Relaxed structures: ZrNbFe4

In ZrNbFe4, every Zr atom was replaced by Sc, Ti or Hf. Each began in the structure of ZrNbFe4, and the atoms and the lattice relaxed within its symmetry.

TiNbFe4 (F-43m), held on the lattice of ZrNbFe4, spin-polarized, relaxed in PBE (VASP) (doubtful):
{"group": "F-43m", "cell": {"a": 6.913}, "sites": [["Fe", "16e", 0.1249, 0.1249, 0.8751], ["Nb", "4b", 0, 0, 0.5], ["Ti", "4c", 0.25, 0.25, 0.25]]}
